Relaxed structures: NbAu2

The amount of Sb in NbAu2 was varied, by putting it in place of one Nb atom in cells of 27, 18 and 12 atoms. In each cell the atoms and the lattice relaxed.

NbAu2 (P6/mmm), relaxed in HSE12 (our DFT code):
{"group": "P6/mmm", "cell": {"a": 4.658, "c": 2.725}, "sites": [["Au", "2d", "1/3", "2/3", 0.5], ["Nb", "1a", 0, 0, 0]]}

NbAu2 (P6/mmm), relaxed in BLYP (SIESTA):
{"group": "P6/mmm", "cell": {"a": 4.783, "c": 2.804}, "sites": [["Au", "2d", "1/3", "2/3", 0.5], ["Nb", "1a", 0, 0, 0]]}

Sb substituting for Nb in NbAu2 (P6/mmm), 11.1% Sb, relaxed in r2SCAN (our DFT code):
{"group": "P6/mmm", "cell": {"a": 8.126, "c": 8.272}, "sites": [["Au", "6k", 0, 0.3336, 0.5], ["Au", "12n", 0, 0.3358, 0.169], ["Nb", "2c", "1/3", "2/3", 0], ["Nb", "2e", 0, 0, 0.3414], ["Nb", "4h", "1/3", "2/3", 0.3321], ["Sb", "1a", 0, 0, 0]]}

Sb substituting for Nb in NbAu2 (P6/mmm), 11.1% Sb, relaxed in PBEsol (our DFT code):
{"group": "P6/mmm", "cell": {"a": 8.057, "c": 8.219}, "sites": [["Au", "6k", 0, 0.3335, 0.5], ["Au", "12n", 0, 0.3358, 0.1689], ["Nb", "2c", "1/3", "2/3", 0], ["Nb", "2e", 0, 0, 0.3402], ["Nb", "4h", "1/3", "2/3", 0.3323], ["Sb", "1a", 0, 0, 0]]}

Sb substituting for Nb in NbAu2 (P6/mmm), 11.1% Sb, relaxed in HSE06 (our DFT code):
{"group": "P6/mmm", "cell": {"a": 8.12, "c": 8.229}, "sites": [["Au", "6k", 0, 0.3336, 0.5], ["Au", "12n", 0, 0.3358, 0.1689], ["Nb", "2c", "1/3", "2/3", 0], ["Nb", "2e", 0, 0, 0.3425], ["Nb", "4h", "1/3", "2/3", 0.3317], ["Sb", "1a", 0, 0, 0]]}

Sb substituting for Nb in NbAu2 (P6/mmm), 16.7% Sb, relaxed in r2SCAN (our DFT code):
{"group": "R-3m", "cell": {"a": 8.149, "c": 16.634}, "sites": [["Au", "36i", 0, 0.3357, 0.9157], ["Nb", "3b", 0, 0, 0.5], ["Nb", "6c", 0, 0, 0.1748], ["Nb", "6c", 0, 0, 0.3366], ["Sb", "3a", 0, 0, 0]]}

Sb substituting for Nb in NbAu2 (P6/mmm), 16.7% Sb, relaxed in PBEsol (our DFT code):
{"group": "R-3m", "cell": {"a": 8.076, "c": 16.525}, "sites": [["Au", "36i", 0, 0.3356, 0.9157], ["Nb", "3b", 0, 0, 0.5], ["Nb", "6c", 0, 0, 0.1732], ["Nb", "6c", 0, 0, 0.3358], ["Sb", "3a", 0, 0, 0]]}

Sb substituting for Nb in NbAu2 (P6/mmm), 16.7% Sb, relaxed in HSE06 (our DFT code):
{"group": "R-3m", "cell": {"a": 8.152, "c": 16.535}, "sites": [["Au", "36i", 0.0001, 0.3355, 0.9158], ["Nb", "3b", 0, 0, 0.5], ["Nb", "6c", 0, 0, 0.177], ["Nb", "6c", 0, 0, 0.3374], ["Sb", "3a", 0, 0, 0]]}

Sb substituting for Nb in NbAu2 (P6/mmm), 25% Sb, relaxed in r2SCAN (our DFT code):
{"group": "Fmmm", "cell": {"a": 5.563, "b": 9.432, "c": 16.377}, "sites": [["Au", "16j", 0.25, 0.25, 0.0855], ["Au", "16n", 0.246, 0, 0.3314], ["Nb", "4b", 0, 0, 0.5], ["Nb", "8c", 0, 0.25, 0.25], ["Sb", "4a", 0, 0, 0]]}

Sb substituting for Nb in NbAu2 (P6/mmm), 25% Sb, relaxed in PBEsol (our DFT code):
{"group": "Fmmm", "cell": {"a": 5.529, "b": 9.354, "c": 16.21}, "sites": [["Au", "16j", 0.25, 0.25, 0.0854], ["Au", "16n", 0.2462, 0, 0.3315], ["Nb", "4b", 0, 0, 0.5], ["Nb", "8c", 0, 0.25, 0.25], ["Sb", "4a", 0, 0, 0]]}

Sb substituting for Nb in NbAu2 (P6/mmm), 25% Sb, relaxed in HSE12 (our DFT code):
{"group": "Fmmm", "cell": {"a": 5.528, "b": 9.415, "c": 16.371}, "sites": [["Au", "16j", 0.25, 0.25, 0.0853], ["Au", "16n", 0.2463, 0, 0.3315], ["Nb", "4b", 0, 0, 0.5], ["Nb", "8c", 0, 0.25, 0.25], ["Sb", "4a", 0, 0, 0]]}

Sb substituting for Nb in NbAu2 (P6/mmm), 25% Sb, relaxed in HSE06 (our DFT code):
{"group": "Fmmm", "cell": {"a": 5.537, "b": 9.421, "c": 16.367}, "sites": [["Au", "16j", 0.25, 0.25, 0.0853], ["Au", "16n", 0.2462, 0, 0.3314], ["Nb", "4b", 0, 0, 0.5], ["Nb", "8c", 0, 0.25, 0.25], ["Sb", "4a", 0, 0, 0]]}

Sb substituting for Nb in NbAu2 (P6/mmm), 25% Sb, relaxed in BLYP (SIESTA):
{"group": "Fmmm", "cell": {"a": 5.707, "b": 9.705, "c": 16.856}, "sites": [["Au", "16j", 0.25, 0.25, 0.0859], ["Au", "16n", 0.2462, 0, 0.3311], ["Nb", "4b", 0, 0, 0.5], ["Nb", "8c", 0, 0.25, 0.25], ["Sb", "4a", 0, 0, 0]]}
